Relaxed structures: Cd3Se2Te

A uniaxial stress strained Cd3Se2Te along [100]. Positive strain is tensile. Indices refer to the conventional cell of the ordered crystal (Cmc21). On the hexagonal axes of the simpler crystal in which Se and Te aren't told apart, [100] is of the type <11-20>. The atoms and the rest of the lattice relaxed, so that the only stress is the imposed one.

Cd3Se2Te (Cmc21), relaxed in PBEsol:
{"group": "Cmc2_1", "cell": {"a": 13.186, "b": 7.605, "c": 7.184}, "sites": [["Cd", "4a", 0, 0.3173, 0.4845], ["Cd", "8b", 0.1741, 0.1597, 0.0081], ["Se", "8b", 0.1693, 0.164, 0.376], ["Te", "4a", 0, 0.329, 0.8747]]}

Cd3Se2Te (Cmc21), -1.2% uniaxial strain along [100], relaxed in PBEsol:
{"group": "Cmc2_1", "cell": {"a": 13.028, "b": 7.648, "c": 7.203}, "sites": [["Cd", "4a", 0, 0.3166, 0.5149], ["Cd", "8b", 0.1741, 0.1602, 0.9912], ["Se", "8b", 0.1695, 0.161, 0.6245], ["Te", "4a", 0, 0.3322, 0.1261]]}

Cd3Se2Te (Cmc21), -1.2% uniaxial strain along [100], relaxed in r2SCAN:
{"group": "Cmc2_1", "cell": {"a": 13.155, "b": 7.718, "c": 7.269}, "sites": [["Cd", "4a", 0, 0.3168, 0.5151], ["Cd", "8b", 0.1742, 0.1597, 0.9912], ["Se", "8b", 0.1695, 0.1613, 0.6245], ["Te", "4a", 0, 0.3315, 0.126]]}

Cd3Se2Te (Cmc21), -2.4% uniaxial strain along [100], relaxed in PBEsol:
{"group": "Cmc2_1", "cell": {"a": 12.869, "b": 7.69, "c": 7.222}, "sites": [["Cd", "4a", 0, 0.3161, 0.5142], ["Cd", "8b", 0.174, 0.1605, 0.9905], ["Se", "8b", 0.1697, 0.1582, 0.6251], ["Te", "4a", 0, 0.3352, 0.1269]]}

Cd3Se2Te (Cmc21), -2.4% uniaxial strain along [100], relaxed in r2SCAN:
{"group": "Cmc2_1", "cell": {"a": 12.996, "b": 7.761, "c": 7.287}, "sites": [["Cd", "4a", 0, 0.3164, 0.5144], ["Cd", "8b", 0.1742, 0.16, 0.9905], ["Se", "8b", 0.1697, 0.1586, 0.6251], ["Te", "4a", 0, 0.3344, 0.1267]]}

Cd3Se2Te (Cmc21), -3.6% uniaxial strain along [100], relaxed in PBEsol:
{"group": "Cmc2_1", "cell": {"a": 12.711, "b": 7.733, "c": 7.24}, "sites": [["Cd", "4a", 0, 0.3157, 0.5135], ["Cd", "8b", 0.174, 0.1607, 0.9899], ["Se", "8b", 0.1699, 0.1556, 0.6257], ["Te", "4a", 0, 0.338, 0.1277]]}

Cd3Se2Te (Cmc21), -3.6% uniaxial strain along [100], relaxed in r2SCAN:
{"group": "Cmc2_1", "cell": {"a": 12.836, "b": 7.803, "c": 7.305}, "sites": [["Cd", "4a", 0, 0.3162, 0.5137], ["Cd", "8b", 0.1742, 0.1602, 0.9899], ["Se", "8b", 0.1698, 0.156, 0.6257], ["Te", "4a", 0, 0.3372, 0.1275]]}

Cd3Se2Te (Cmc21), -3.6% uniaxial strain along [100], other dimensions held, relaxed in PBEsol:
{"group": "Cmc2_1", "cell": {"a": 12.711, "b": 7.605, "c": 7.184}, "sites": [["Cd", "4a", 0, 0.3155, 0.514], ["Cd", "8b", 0.174, 0.1612, 0.9893], ["Se", "8b", 0.1699, 0.157, 0.6258], ["Te", "4a", 0, 0.3359, 0.1281]]}

Cd3Se2Te (Cmc21), -3.6% uniaxial strain along [100], other dimensions held, relaxed in r2SCAN:
{"group": "Cmc2_1", "cell": {"a": 12.836, "b": 7.675, "c": 7.25}, "sites": [["Cd", "4a", 0, 0.3161, 0.5141], ["Cd", "8b", 0.1742, 0.1605, 0.9894], ["Se", "8b", 0.1698, 0.1577, 0.6258], ["Te", "4a", 0, 0.335, 0.1279]]}
